Relaxed structures: Mo2Ru3Ni

The amount of W in Mo2Ru3Ni was varied, by putting it in place of one Mo atom in cells of 24 and 12 atoms. In each cell the atoms and the lattice relaxed.

W substituting for Mo in Mo2Ru3Ni (P-6m2), 12.5% W, spin-polarized, relaxed in PBEsol (our DFT code):
{"group": "P3m1", "cell": {"a": 5.448, "c": 12.742}, "sites": [["Mo", "1a", 0, 0, 0.3259], ["Mo", "3d", 0.5, 0, 0.3258], ["Mo", "3d", 0.5005, 0.001, 0.6742], ["Ni", "1a", 0, 0, 0.0001], ["Ni", "3d", 0.5002, 0.0004, 0.0002], ["Ru", "1c", "2/3", "1/3", 0.1594], ["Ru", "1c", "2/3", "1/3", 0.4998], ["Ru", "1c", "2/3", "1/3", 0.8409], ["Ru", "3d", 0.1665, 0.333, 0.8412], ["Ru", "3d", 0.1666, 0.3333, 0.1591], ["Ru", "3d", 0.1669, 0.3337, 0.4998], ["W", "1a", 0, 0, 0.6732]]}

W substituting for Mo in Mo2Ru3Ni (P-6m2), 12.5% W, spin-polarized, relaxed in r2SCAN (VASP) (doubtful):
{"group": "P3m1", "cell": {"a": 5.487, "c": 12.812}, "sites": [["Mo", "1a", 0, 0, 0.3259], ["Mo", "3d", 0.5, 0, 0.3257], ["Mo", "3d", 0.5006, 0.0011, 0.6743], ["Ni", "1a", 0, 0, 0.0001], ["Ni", "3d", 0.5002, 0.0005, 0.0001], ["Ru", "1c", "2/3", "1/3", 0.1602], ["Ru", "1c", "2/3", "1/3", 0.4997], ["Ru", "1c", "2/3", "1/3", 0.84], ["Ru", "3d", 0.1664, 0.3329, 0.8402], ["Ru", "3d", 0.1667, 0.3333, 0.1601], ["Ru", "3d", 0.1669, 0.3339, 0.4999], ["W", "1a", 0, 0, 0.6732]]}

W substituting for Mo in Mo2Ru3Ni (P-6m2), 25% W, spin-polarized, relaxed in PBEsol (our DFT code):
12
Lattice="2.7246 0 0 -1.3623 2.3595 0 0 0 25.5049" pbc="T T T"
Ru 0 1.573 2.019
Mo 0 0 4.14
Ru 0 1.573 6.362
W 0 0 8.594
Ru 0 1.573 10.743
Ni 0 0 12.766
Ru 0 1.573 14.791
Mo 0 0 16.913
Ru 0 1.573 19.132
Mo 0 0 21.351
Ru 0 1.573 23.473
Ni 0 0 25.498

W substituting for Mo in Mo2Ru3Ni (P-6m2), 25% W, spin-polarized, relaxed in r2SCAN (VASP) (doubtful):
12
Lattice="2.7431 0 0 -1.3715 2.3756 0 0 0 25.6782" pbc="T T T"
Ru 0 1.584 2.047
Mo 0 0 4.171
Ru 0 1.584 6.406
W 0 0 8.651
Ru 0 1.584 10.8
Ni 0 0 12.851
Ru 0 1.584 14.905
Mo 0 0 17.028
Ru 0 1.584 19.262
Mo 0 0 21.496
Ru 0 1.584 23.62
Ni 0 0 25.673

W substituting for Mo in Mo2Ru3Ni (P-6m2), 25% W, spin-polarized, relaxed in HSE06 (our DFT code) (doubtful):
12
Lattice="2.7445 0 0 -1.3722 2.3768 0 0 0 25.5785" pbc="T T T"
Ru 0 1.585 2.12
Mo 0 0 4.177
Ru 0 1.585 6.372
W 0 0 8.592
Ru 0 1.585 10.676
Ni 0 0 12.807
Ru 0 1.585 14.934
Mo 0 0 16.99
Ru 0 1.585 19.189
Mo 0 0 21.388
Ru 0 1.585 23.445
Ni 0 0 25.571

W substituting for Mo in Mo2Ru3Ni (P-6m2), 25% W, spin-polarized, relaxed in HISS (our DFT code) (doubtful):
12
Lattice="2.7368 0 0 -1.3684 2.3702 0 0 0 25.5761" pbc="T T T"
Ru 0 1.58 2.136
Mo 0 0 4.184
Ru 0 1.58 6.367
W 0 0 8.582
Ru 0 1.58 10.657
Ni 0 0 12.807
Ru 0 1.58 14.952
Mo 0 0 16.999
Ru 0 1.58 19.188
Mo 0 0 21.38
Ru 0 1.58 23.425
Ni 0 0 25.569
